Relaxed structures: InGa2AlO6

In InGa2AlO6, one In atom in 4 was replaced by Ti, Zn or Pb. All runs used one cell of 40 atoms, in which the atoms and the lattice relaxed.

Ti substituting for In in InGa2AlO6 (R3), 1 in 4, spin-polarized, relaxed in LDA (VASP):
{"group": "R3", "cell": {"a": 10.034, "c": 13.479}, "sites": [["Al", "3a", 0, 0, 0.6503], ["Al", "9b", 0.001, 0.5009, 0.6505], ["Ga", "3a", 0, 0, 0.3522], ["Ga", "3a", 0, 0, 0.8602], ["Ga", "9b", 0.0026, 0.5015, 0.8596], ["Ga", "9b", 0.1683, 0.3367, 0.6857], ["In", "9b", 0.1669, 0.833, 0.4714], ["O", "9b", 0.0076, 0.8352, 0.5868], ["O", "9b", 0.0093, 0.3377, 0.5879], ["O", "9b", 0.0124, 0.6483, 0.7453], ["O", "9b", 0.016, 0.1513, 0.7464], ["O", "9b", 0.0164, 0.185, 0.0812], ["O", "9b", 0.1586, 0.1526, 0.2508], ["O", "9b", 0.1626, 0.6721, 0.5862], ["O", "9b", 0.1791, 0.4807, 0.0789], ["Ti", "3a", 0, 0, 0.1453]]}

Zn substituting for In in InGa2AlO6 (R3), 1 in 4, spin-polarized, relaxed in LDA (VASP):
{"group": "R3", "cell": {"a": 10.027, "c": 13.462}, "sites": [["Al", "3a", 0, 0, 0.6495], ["Al", "9b", 0.0019, 0.5015, 0.6509], ["Ga", "3a", 0, 0, 0.3457], ["Ga", "3a", 0, 0, 0.8598], ["Ga", "9b", 0.0062, 0.5028, 0.8592], ["Ga", "9b", 0.1674, 0.3366, 0.6865], ["In", "9b", 0.0017, 0.5008, 0.1385], ["O", "9b", 0.0064, 0.8342, 0.5868], ["O", "9b", 0.0097, 0.3376, 0.5879], ["O", "9b", 0.0135, 0.6499, 0.746], ["O", "9b", 0.0144, 0.1504, 0.7464], ["O", "9b", 0.0178, 0.1908, 0.0818], ["O", "9b", 0.1616, 0.1557, 0.2532], ["O", "9b", 0.1638, 0.673, 0.5868], ["O", "9b", 0.1804, 0.4818, 0.0787], ["Zn", "3a", 0, 0, 0.1368]]}

Pb substituting for In in InGa2AlO6 (R3), 1 in 4, spin-polarized, relaxed in LDA (VASP):
{"group": "R3", "cell": {"a": 10.13, "c": 13.544}, "sites": [["Al", "3a", 0, 0, 0.6514], ["Al", "9b", 0.1671, 0.3357, 0.9838], ["Ga", "3a", 0, 0, 0.3496], ["Ga", "3a", 0, 0, 0.8598], ["Ga", "9b", 0.0041, 0.503, 0.3503], ["Ga", "9b", 0.1676, 0.8318, 0.1938], ["In", "9b", 0.0008, 0.4998, 0.1368], ["O", "9b", 0.0085, 0.3349, 0.5863], ["O", "9b", 0.0099, 0.8375, 0.5877], ["O", "9b", 0.0125, 0.1477, 0.7467], ["O", "9b", 0.0155, 0.65, 0.7476], ["O", "9b", 0.0167, 0.2128, 0.0793], ["O", "9b", 0.1626, 0.1621, 0.2563], ["O", "9b", 0.1642, 0.6721, 0.5888], ["O", "9b", 0.1806, 0.0306, 0.4133], ["Pb", "3a", 0, 0, 0.1265]]}
